Relaxed structures: Nb7Ru

Films of Nb7Ru with (100) faces were cut to different thicknesses. Each has the bulk's composition, and bare surfaces. Indices refer to the conventional cell of the ordered crystal (I4/mmm). On the cubic axes of the simpler crystal in which Nb and Ru aren't told apart, (100) is of the type {110}. The in-plane lattice was held at the bulk's, and all atoms relaxed.

The (100) surface of Nb7Ru (I4/mmm), 4.6 Å film, relaxed in r2SCAN:
16
Lattice="13.0786 0 0 0 4.6034 0 0 0 15.2838" pbc="T T F"
Nb 6.539 2.302 6.351
Nb 4.869 0 6.483
Nb 8.21 0 6.483
Nb 3.221 2.302 6.565
Nb 9.857 2.302 6.565
Nb 1.53 0 6.681
Nb 11.548 0 6.681
Ru 0 2.302 6.895
Ru 6.539 0 8.389
Nb 5.009 2.302 8.603
Nb 8.07 2.302 8.603
Nb 3.318 0 8.719
Nb 9.761 0 8.719
Nb 1.671 2.302 8.801
Nb 11.408 2.302 8.801
Nb 0 0 8.933

The (100) surface of Nb7Ru (I4/mmm), 4.6 Å film, relaxed in PBEsol:
16
Lattice="12.9503 0 0 0 4.5673 0 0 0 15.2838" pbc="T T F"
Nb 6.475 2.284 6.38
Nb 4.818 0 6.501
Nb 8.133 0 6.501
Nb 3.179 2.284 6.571
Nb 9.771 2.284 6.571
Nb 1.52 0 6.682
Nb 11.431 0 6.682
Ru 0 2.284 6.876
Ru 6.475 0 8.408
Nb 4.955 2.284 8.602
Nb 7.995 2.284 8.602
Nb 3.296 0 8.713
Nb 9.655 0 8.713
Nb 1.658 2.284 8.783
Nb 11.293 2.284 8.783
Nb 0 0 8.904

The (100) surface of Nb7Ru (I4/mmm), 6.9 Å film, relaxed in r2SCAN:
24
Lattice="13.0786 0 0 0 4.6034 0 0 0 17.5677" pbc="T T F"
Nb 1.581 0 6.529
Nb 4.918 0 6.519
Nb 8.16 0 6.519
Nb 11.498 0 6.529
Nb 3.31 2.302 6.49
Nb 6.539 2.302 6.516
Nb 9.769 2.302 6.49
Ru 0 2.302 6.721
Nb 0 0 8.784
Nb 3.251 0 8.784
Ru 6.539 0 8.784
Nb 9.827 0 8.784
Nb 1.644 2.302 8.784
Nb 4.936 2.302 8.784
Nb 8.142 2.302 8.784
Nb 11.435 2.302 8.784
Ru 0 2.302 10.846
Nb 1.581 0 11.039
Nb 4.918 0 11.048
Nb 8.16 0 11.048
Nb 11.498 0 11.039
Nb 3.31 2.302 11.078
Nb 6.539 2.302 11.052
Nb 9.769 2.302 11.078

The (100) surface of Nb7Ru (I4/mmm), 6.9 Å film, relaxed in PBEsol:
24
Lattice="12.9503 0 0 0 4.5673 0 0 0 17.5677" pbc="T T F"
Nb 1.569 0 6.543
Nb 4.869 0 6.537
Nb 8.081 0 6.537
Nb 11.381 0 6.543
Nb 3.272 2.284 6.508
Nb 6.475 2.284 6.541
Nb 9.678 2.284 6.508
Ru 0 2.284 6.731
Nb 0 0 8.784
Nb 3.222 0 8.784
Ru 6.475 0 8.784
Nb 9.728 0 8.784
Nb 1.629 2.284 8.784
Nb 4.883 2.284 8.784
Nb 8.067 2.284 8.784
Nb 11.321 2.284 8.784
Ru 0 2.284 10.836
Nb 1.569 0 11.025
Nb 4.869 0 11.03
Nb 8.081 0 11.03
Nb 11.381 0 11.025
Nb 6.475 2.284 11.027
Nb 3.272 2.284 11.06
Nb 9.678 2.284 11.06

The (100) surface of Nb7Ru (I4/mmm), 9.1 Å film, relaxed in r2SCAN:
32
Lattice="13.0786 0 0 0 4.6034 0 0 0 19.8515" pbc="T T F"
Nb 6.539 2.302 6.431
Nb 4.931 0 6.514
Nb 8.147 0 6.514
Nb 3.266 2.302 6.528
Nb 9.812 2.302 6.528
Nb 1.567 0 6.57
Nb 11.512 0 6.57
Ru 0 2.302 6.783
Ru 6.539 0 8.679
Nb 4.928 2.302 8.709
Nb 8.15 2.302 8.709
Nb 0 0 8.85
Nb 3.233 0 8.753
Nb 9.845 0 8.753
Nb 1.621 2.302 8.811
Nb 11.458 2.302 8.811
Nb 4.919 0 11.041
Nb 8.16 0 11.041
Nb 6.539 2.302 11.002
Nb 1.611 0 11.142
Nb 11.468 0 11.142
Nb 3.306 2.302 11.099
Nb 9.773 2.302 11.099
Ru 0 2.302 11.172
Ru 6.539 0 13.069
Nb 3.273 0 13.324
Nb 9.806 0 13.324
Nb 1.608 2.302 13.338
Nb 4.973 2.302 13.281
Nb 8.106 2.302 13.281
Nb 11.471 2.302 13.338
Nb 0 0 13.421

The (100) surface of Nb7Ru (I4/mmm), 9.1 Å film, relaxed in PBEsol:
32
Lattice="12.9503 0 0 0 4.5673 0 0 0 19.8515" pbc="T T F"
Nb 4.877 0 6.546
Nb 8.073 0 6.546
Nb 3.226 2.284 6.543
Nb 6.475 2.284 6.476
Nb 9.725 2.284 6.543
Nb 1.556 0 6.596
Nb 11.394 0 6.596
Ru 0 2.284 6.789
Ru 6.475 0 8.694
Nb 4.876 2.284 8.722
Nb 8.074 2.284 8.722
Nb 3.206 0 8.761
Nb 9.744 0 8.761
Nb 1.609 2.284 8.816
Nb 11.341 2.284 8.816
Nb 0 0 8.851
Nb 4.866 0 11.035
Nb 8.084 0 11.035
Nb 6.475 2.284 11
Nb 1.599 0 11.13
Nb 11.351 0 11.13
Nb 3.269 2.284 11.091
Nb 9.682 2.284 11.091
Ru 0 2.284 11.158
Ru 6.475 0 13.063
Nb 3.249 0 13.309
Nb 9.701 0 13.309
Nb 1.598 2.284 13.305
Nb 4.919 2.284 13.256
Nb 8.031 2.284 13.256
Nb 11.352 2.284 13.305
Nb 0 0 13.376

The (100) surface of Nb7Ru (I4/mmm), 11.4 Å film, relaxed in r2SCAN:
40
Lattice="13.0786 0 0 0 4.6034 0 0 0 22.1354" pbc="T T F"
Nb 1.576 0 6.54
Nb 4.93 0 6.524
Nb 8.149 0 6.524
Nb 11.502 0 6.54
Nb 3.288 2.302 6.513
Nb 6.539 2.302 6.476
Nb 9.79 2.302 6.513
Ru 0 2.302 6.735
Nb 3.243 0 8.742
Ru 6.539 0 8.73
Nb 9.835 0 8.742
Nb 4.942 2.302 8.75
Nb 8.137 2.302 8.75
Nb 0 0 8.78
Nb 1.621 2.302 8.774
Nb 11.457 2.302 8.774
Nb 1.616 0 11.068
Nb 4.941 0 11.068
Nb 8.137 0 11.068
Nb 11.462 0 11.068
Ru 0 2.302 11.068
Nb 3.326 2.302 11.068
Nb 6.539 2.302 11.068
Nb 9.752 2.302 11.068
Nb 0 0 13.355
Nb 3.243 0 13.393
Ru 6.539 0 13.406
Nb 9.835 0 13.393
Nb 1.621 2.302 13.361
Nb 4.942 2.302 13.386
Nb 8.137 2.302 13.386
Nb 11.457 2.302 13.361
Ru 0 2.302 15.401
Nb 1.576 0 15.595
Nb 4.93 0 15.612
Nb 8.149 0 15.612
Nb 11.502 0 15.595
Nb 3.288 2.302 15.622
Nb 9.79 2.302 15.622
Nb 6.539 2.302 15.659

The (100) surface of Nb7Ru (I4/mmm), 11.4 Å film, relaxed in PBEsol:
40
Lattice="12.9503 0 0 0 4.5673 0 0 0 22.1354" pbc="T T F"
Nb 3.248 2.284 6.538
Nb 6.475 2.284 6.523
Nb 9.702 2.284 6.538
Nb 1.564 0 6.572
Nb 4.876 0 6.56
Nb 8.074 0 6.56
Nb 11.386 0 6.572
Ru 0 2.284 6.754
Nb 0 0 8.799
Nb 3.216 0 8.76
Ru 6.475 0 8.75
Nb 9.734 0 8.76
Nb 1.609 2.284 8.791
Nb 4.889 2.284 8.769
Nb 8.062 2.284 8.769
Nb 11.341 2.284 8.791
Nb 1.605 0 11.068
Nb 4.889 0 11.068
Nb 8.061 0 11.068
Nb 11.345 0 11.068
Ru 0 2.284 11.068
Nb 3.287 2.284 11.068
Nb 6.475 2.284 11.068
Nb 9.663 2.284 11.068
Nb 0 0 13.336
Nb 1.609 2.284 13.345
Nb 11.341 2.284 13.345
Nb 3.216 0 13.376
Ru 6.475 0 13.385
Nb 9.734 0 13.376
Nb 4.889 2.284 13.367
Nb 8.062 2.284 13.367
Ru 0 2.284 15.381
Nb 1.564 0 15.563
Nb 4.876 0 15.575
Nb 8.074 0 15.575
Nb 11.386 0 15.563
Nb 3.248 2.284 15.597
Nb 6.475 2.284 15.612
Nb 9.702 2.284 15.597
